Orthorhombic Pt3Zn3AlPb from first principles

Pt3Zn3AlPb was derived from Pt3Zn3GaSn (Amm2; itself made from Cu3Sn by substitution) by replacing Ga by Al, then replacing Sn by Pb.

VASP relaxed the cell in PBE, with PBE PAW potentials (Al, Zn, Pt, Pb_d), a 500 eV cutoff, Gaussian smearing of 0.1 eV. A copy was also relaxed with the machine-learned potential MACE-MPA-0.

Computing times, on virtual CPUs of a shared server
Method | k-points | One run
PBE (VASP) | 8×6×6 | 4.1 min on 1 CPU
LAK (VASP) | 8×6×6 | 6.2 min on 4 CPUs
MACE-MPA-0 | n/a | under 1 s on 1 CPU
One run is the wall time to compute the 8-atom cell from scratch, at fixed geometry with those k-points, plus any analysis of its bands, orbitals and charges, which differs between methods.

The cell's proportions changed by 40% as it relaxed. A machine-learned potential finds that this structure, once disturbed, distorts and gains at least 70 meV per atom. The density of states is a broadened average over interpolated bands, and can be 20% or more from the value at the Fermi level itself.

The crystal is orthorhombic (Amm2). Its primitive cell in JSON:
{"lattice_angstrom": [[3.6082, 0.0, 0.0], [0.0, 4.3703, 4.2851], [0.0, -4.3703, 4.2851]], "species": ["Zn", "Zn", "Zn", "Al", "Pb", "Pt", "Pt", "Pt"], "fractional": [[0.5, 0.122, 0.6642], [0.0, 0.8746, 0.8746], [0.5, 0.6642, 0.122], [0.5, 0.6348, 0.6348], [0.0, 0.3366, 0.3366], [0.0, 0.4334, 0.8513], [0.5, 0.083, 0.083], [0.0, 0.8513, 0.4334]]}

Formation energy (eV/atom): PBE gives −0.293, MACE-MPA-0 gives −0.299
Volume per atom (Å³): PBE gives 16.89, MACE-MPA-0 gives 16.63
Density of states at E_F (states/eV per atom): PBE gives 0.29

It has no band gap in PBE. Local-orbital PBE in the program CP2K has no result, as it failed a test of convergence.

At 0 K, MACE-MPA-0 finds almost no stiffness against one strain.